Relaxed structures: Cs2Ba3Sr3

A uniaxial stress strained Cs2Ba3Sr3 along [0001]. Positive strain is tensile. Indices refer to the conventional cell of the ordered crystal (R3m). On the cubic axes of the simpler crystal in which Sr and Ba aren't told apart, [0001] is of the type <111>. The atoms and the rest of the lattice relaxed, so that the only stress is the imposed one.

Cs2Ba3Sr3 (R3m), -2% uniaxial strain along [0001], relaxed in PBE (VASP):
{"group": "R3m", "cell": {"a": 7.248, "c": 34.773}, "sites": [["Ba", "3a", 0, 0, 0.3745], ["Ba", "3a", 0, 0, 0.6253], ["Ba", "3a", 0, 0, 0.8754], ["Cs", "3a", 0, 0, 0.0008], ["Cs", "3a", 0, 0, 0.4992], ["Sr", "3a", 0, 0, 0.1249], ["Sr", "3a", 0, 0, 0.2487], ["Sr", "3a", 0, 0, 0.7511]]}

Cs2Ba3Sr3 (R3m), -1% uniaxial strain along [0001], relaxed in PBE (VASP):
{"group": "R3m", "cell": {"a": 7.242, "c": 35.128}, "sites": [["Ba", "3a", 0, 0, 0.1246], ["Ba", "3a", 0, 0, 0.3747], ["Ba", "3a", 0, 0, 0.6255], ["Cs", "3a", 0, 0, 0.5008], ["Cs", "3a", 0, 0, 0.9992], ["Sr", "3a", 0, 0, 0.2489], ["Sr", "3a", 0, 0, 0.7512], ["Sr", "3a", 0, 0, 0.8751]]}

Cs2Ba3Sr3 (R3m), +1% uniaxial strain along [0001], relaxed in PBE (VASP):
{"group": "R3m", "cell": {"a": 7.229, "c": 35.837}, "sites": [["Ba", "3a", 0, 0, 0.1246], ["Ba", "3a", 0, 0, 0.3748], ["Ba", "3a", 0, 0, 0.6253], ["Cs", "3a", 0, 0, 0.5009], ["Cs", "3a", 0, 0, 0.9992], ["Sr", "3a", 0, 0, 0.2488], ["Sr", "3a", 0, 0, 0.7511], ["Sr", "3a", 0, 0, 0.8752]]}

Cs2Ba3Sr3 (R3m), +2% uniaxial strain along [0001], relaxed in PBE (VASP):
{"group": "R3m", "cell": {"a": 7.22, "c": 36.192}, "sites": [["Ba", "3a", 0, 0, 0.3748], ["Ba", "3a", 0, 0, 0.6251], ["Ba", "3a", 0, 0, 0.8754], ["Cs", "3a", 0, 0, 0.0008], ["Cs", "3a", 0, 0, 0.4991], ["Sr", "3a", 0, 0, 0.1247], ["Sr", "3a", 0, 0, 0.249], ["Sr", "3a", 0, 0, 0.7512]]}

Cs2Ba3Sr3 (R3m), +2% uniaxial strain along [0001], other dimensions held, relaxed in PBE (VASP):
{"group": "R3m", "cell": {"a": 7.235, "c": 36.192}, "sites": [["Ba", "3a", 0, 0, 0.1245], ["Ba", "3a", 0, 0, 0.3749], ["Ba", "3a", 0, 0, 0.6253], ["Cs", "3a", 0, 0, 0.5009], ["Cs", "3a", 0, 0, 0.9992], ["Sr", "3a", 0, 0, 0.2488], ["Sr", "3a", 0, 0, 0.751], ["Sr", "3a", 0, 0, 0.8753]]}
